Crystal record: SrAu2GeS2Se2 (C2)

SrAu2GeS2Se2 was built from SrAg2GeS2Se2 (C2) by replacing Ag by Au.

Method
We optimised the atoms and lattice with plane-wave r2SCAN in our DFT code, keeping the symmetry. For comparison we relaxed it with the hybrid HSE06 (our DFT code) and PBEsol (our DFT code).

Computing times, on virtual CPUs of a shared AMD EPYC server
Method | k-points | One run
r2SCAN (our DFT code) | 7×7×7 | 4.7 min on 1 CPU
PBEsol (our DFT code) | 7×7×7 | 2.6 min on 1 CPU
r2SCAN+rVV10 (our DFT code) | 7×7×7 | 81 s on 2 CPUs
TASK (GPAW) | 7×7×7 | not given
DD-RSH-CAM (our DFT code) | 4×4×4 | 2 min on 2 CPUs
HSE06 (our DFT code) | 7×7×7 | 96 s on 12 CPUs
One run is the wall time to compute the 8-atom cell from scratch, at fixed geometry with those k-points, plus any analysis of its bands, orbitals and charges, which differs between methods. One run of DD-RSH-CAM (our DFT code) leaves out the run for its permittivity.

The cell's proportions changed by 23% as it relaxed. The formation energy's elemental references include the S8 molecule.

Structure
The crystal is monoclinic (C2). Its primitive cell in extended XYZ format, in Å:
8
Lattice="5.4416 -3.2556 -0.5254 5.4416 3.2556 -0.5254 -5.454 0 6.4471" pbc="T T T"
S 4.568 -1.265 2.661
S 0.862 -1.265 2.735
Ge 2.715 -0.007 2.698
Se 2.802 1.321 4.694
Se 2.627 1.321 0.702
Sr 5.442 2.906 -0.525
Au -1.658 0.075 4.243
Au 7.087 0.075 1.153

Sr has 2 S at 3.01 and 2 Se at 3.19 Å; Ge has 2 S at 2.24 and 2 Se at 2.40 Å.

Properties
Property | r2SCAN | HSE06 | PBEsol
Band gap (eV) | 1.35 | 1.95 | 0.67
Formation energy (eV/atom) | −0.785 | −0.758 | −0.654
Volume per atom (Å³) | 26.22 | 26.83 | 24.81
Harmonic-mean electron mass (m_e) | 0.335 | 0.326 | n/a
Harmonic-mean hole mass (m_e) | 0.64 | 0.63 | n/a

In r2SCAN the valence edge is mainly Au s and Au d. In GPAW, PBEsol gives a band gap of 0.57 eV (while in our DFT code it gives 0.67 eV). TASK in the program GPAW disagrees on the harmonic-mean electron mass, giving 0.641 m_e.

Stability
At 0 K, r2SCAN finds no imaginary vibration at the zone centre.